Trigonal SrB2HfO6 from first principles

SrB2HfO6 was modelled from BaB2HfO6 (R3c) by replacing Ba by Sr.

How was it computed?
r2SCAN: meta-GGA DFT (our DFT code), gave the structure
HSE06: hybrid DFT (VASP), at the r2SCAN geometry
PBEsol: plane-wave DFT (our DFT code), relaxed for itself

Computing times, on virtual CPUs of a shared AMD EPYC server
Method | k-points | One run
r2SCAN (our DFT code) | 5×5×5 | 66 s on 1 CPU
PBEsol (our DFT code) | 5×5×5 | 44 s on 1 CPU
TASK (GPAW) | 5×5×5 | not given
r2SCAN+D3(BJ) (our DFT code) | 5×5×5 | 60 s on 2 CPUs
HSE06 (VASP) | 3×3×3 | not given
DD-PBE0 (our DFT code) | 3×3×3 | 56 s on 2 CPUs
HSE06+BSE (VASP) | 5×5×5 | not given
One run is the wall time to compute the 20-atom cell from scratch, at fixed geometry with those k-points, plus any analysis of its bands, orbitals and charges, which differs between methods. One run of DD-PBE0 (our DFT code) leaves out the run for its permittivity. The time of a method with +BSE in its name includes its semilocal bands and screening, but not the run whose gap it borrows.

What does the calculation predict?
Band gap (eV): r2SCAN gives 5.96, HSE06 gives 7.11, PBEsol gives 5.26
Formation energy (eV/atom): r2SCAN gives −3.199, PBEsol gives −3.012
Volume per atom (Å³): r2SCAN gives 12.18, PBEsol gives 12.07
Mean static permittivity: r2SCAN gives 10.2, PBEsol gives 10.9
Bulk modulus (GPa): PBEsol gives 110

In r2SCAN the gap is nearly direct; the valence edge is mainly O p; the conduction edge is mainly Sr s and O s. Excitons were added by the Bethe-Salpeter equation (HSE06+BSE, in VASP), on PBEsol bands moved rigidly to the gap of HSE06. In tests, such excitons' binding energies lay up to 35% above those of published calculations. The ions are held still. In a polar crystal their screening weakens the real binding, at times severalfold if it is well under 1 eV. The equation's k-mesh and limited bands can put its refractive index 5% off, or 10% near the absorption edge. HSE06's gap is often 1 to 3 eV too narrow in a wide-gap crystal, and about 1 eV in a thin film, which puts the excitons too low by as much, and an index up to 15% too high. In HSE06+BSE, the lowest direct exciton's binding energy is 1.12 eV, the lowest bright exciton's energy is 6.17 eV and the mean refractive index at 589 nm is 1.82. The binding energy counts from the smallest direct gap, and that exciton is dark or weak.

What is known of its stability?
At 0 K, r2SCAN finds no imaginary vibration at the zone centre.

Where are the atoms?
The crystal is trigonal (R-3c). Its primitive cell in extended XYZ format, in Å:
20
Lattice="-2.5091 4.3459 0 2.5091 4.3459 0 2.5091 -1.4486 -11.1682" pbc="T T T"
B 2.509 4.346 -3.96
B 2.509 1.449 -9.545
B 0 5.795 -1.541
B 0 2.897 -7.125
O -0.466 4.503 -1.518
O 1.623 2.498 -1.518
O 1.352 6.037 -1.518
O 0.886 3.947 -7.102
O 3.666 3.14 -7.102
O 0.466 1.605 -7.102
O 1.623 0.399 -9.568
O 2.043 2.741 -9.568
O 1.352 5.552 -9.568
O 0.466 1.292 -3.984
O 1.157 4.103 -3.984
O 0.886 7.642 -3.984
Sr 0 2.897 -11.127
Sr 0 5.795 -5.543
Hf 2.509 4.346 -8.335
Hf 0 2.897 -2.751